Relaxed structures: GaAl2Te3

In GaAl2Te3, a fraction x of the Ga atoms was replaced by In. Every composition used one cell of 12 atoms with 2 of these sites, and the atoms and the lattice relaxed.

GaAl2Te3 (C2/m), relaxed in r2SCAN+D4:
{"group": "C2/m", "cell": {"a": 17.989, "b": 4.09, "c": 10.718, "beta": 106.02}, "sites": [["Al", "4i", 0.0655, 0.5, 0.0847], ["Al", "4i", 0.1359, 0, 0.422], ["Ga", "4i", 0.2396, 0, 0.3117], ["Te", "4i", 0.043, 0.5, 0.325], ["Te", "4i", 0.1564, 0, 0.0606], ["Te", "4i", 0.1619, 0, 0.6758]]}

GaAl2Te3 (C2/m), relaxed in HSE06+D3(BJ):
{"group": "C2/m", "cell": {"a": 17.229, "b": 4.035, "c": 10.317, "beta": 103.46}, "sites": [["Al", "4i", 0.0663, 0.5, 0.0842], ["Al", "4i", 0.136, 0, 0.4266], ["Ga", "4i", 0.2445, 0, 0.3084], ["Te", "4i", 0.0409, 0.5, 0.3307], ["Te", "4i", 0.1544, 0, 0.6848], ["Te", "4i", 0.1606, 0, 0.0554]]}

InGaAl4Te6 (Cm), relaxed in rVV10:
{"group": "Cm", "cell": {"a": 18.053, "b": 4.192, "c": 10.717, "beta": 103.85}, "sites": [["Al", "2a", 0.0692, 0.5, 0.079], ["Al", "2a", 0.1303, 0, 0.4236], ["Al", "2a", 0.37, 0.5, 0.5726], ["Al", "2a", 0.4384, 0, 0.9191], ["Ga", "2a", 0.2393, 0, 0.3129], ["In", "2a", 0.2565, 0.5, 0.6912], ["Te", "2a", 0.0404, 0.5, 0.3219], ["Te", "2a", 0.145, 0, 0.6781], ["Te", "2a", 0.1615, 0, 0.0568], ["Te", "2a", 0.3395, 0.5, 0.3179], ["Te", "2a", 0.3498, 0.5, 0.9564], ["Te", "2a", 0.4602, 0, 0.6706]]}

InGaAl4Te6 (Cm), relaxed in r2SCAN+D4:
{"group": "Cm", "cell": {"a": 18.349, "b": 4.119, "c": 10.783, "beta": 106.35}, "sites": [["Al", "2a", 0.0686, 0.5, 0.0823], ["Al", "2a", 0.134, 0, 0.4216], ["Al", "2a", 0.3671, 0.5, 0.5748], ["Al", "2a", 0.4384, 0, 0.9166], ["Ga", "2a", 0.2384, 0, 0.3155], ["In", "2a", 0.2575, 0.5, 0.6874], ["Te", "2a", 0.0444, 0.5, 0.3195], ["Te", "2a", 0.1493, 0, 0.6722], ["Te", "2a", 0.1582, 0, 0.0633], ["Te", "2a", 0.3347, 0.5, 0.3224], ["Te", "2a", 0.3526, 0.5, 0.9506], ["Te", "2a", 0.4569, 0, 0.6739]]}

InGaAl4Te6 (Cm), relaxed in HSE06+D3(BJ):
{"group": "Cm", "cell": {"a": 17.541, "b": 4.061, "c": 10.375, "beta": 103.69}, "sites": [["Al", "2a", 0.0697, 0.5, 0.0814], ["Al", "2a", 0.1331, 0, 0.4262], ["Al", "2a", 0.3672, 0.5, 0.5706], ["Al", "2a", 0.4378, 0, 0.9165], ["Ga", "2a", 0.2429, 0, 0.313], ["In", "2a", 0.253, 0.5, 0.6909], ["Te", "2a", 0.0412, 0.5, 0.3246], ["Te", "2a", 0.1424, 0, 0.6821], ["Te", "2a", 0.1631, 0, 0.0581], ["Te", "2a", 0.3423, 0.5, 0.3143], ["Te", "2a", 0.3481, 0.5, 0.9545], ["Te", "2a", 0.459, 0, 0.6678]]}

InAl2Te3 (C2/m), relaxed in rVV10:
{"group": "C2/m", "cell": {"a": 18.275, "b": 4.218, "c": 10.783, "beta": 104.05}, "sites": [["Al", "4i", 0.0653, 0.5, 0.0781], ["Al", "4i", 0.1271, 0, 0.4265], ["In", "4i", 0.2432, 0, 0.3144], ["Te", "4i", 0.04, 0.5, 0.3227], ["Te", "4i", 0.1468, 0, 0.6791], ["Te", "4i", 0.1539, 0, 0.0469]]}

InAl2Te3 (C2/m), relaxed in r2SCAN+D4:
{"group": "C2/m", "cell": {"a": 18.577, "b": 4.147, "c": 10.871, "beta": 106.68}, "sites": [["Al", "4i", 0.065, 0.5, 0.0811], ["Al", "4i", 0.1302, 0, 0.4241], ["In", "4i", 0.242, 0, 0.3181], ["Te", "4i", 0.0433, 0.5, 0.3193], ["Te", "4i", 0.1507, 0, 0.0533], ["Te", "4i", 0.1514, 0, 0.6732]]}

InAl2Te3 (C2/m), relaxed in HSE06+D3(BJ):
{"group": "C2/m", "cell": {"a": 17.756, "b": 4.087, "c": 10.441, "beta": 103.87}, "sites": [["Al", "4i", 0.0659, 0.5, 0.0806], ["Al", "4i", 0.1295, 0, 0.4287], ["In", "4i", 0.2462, 0, 0.3152], ["Te", "4i", 0.0407, 0.5, 0.3252], ["Te", "4i", 0.1446, 0, 0.6829], ["Te", "4i", 0.1556, 0, 0.0488]]}
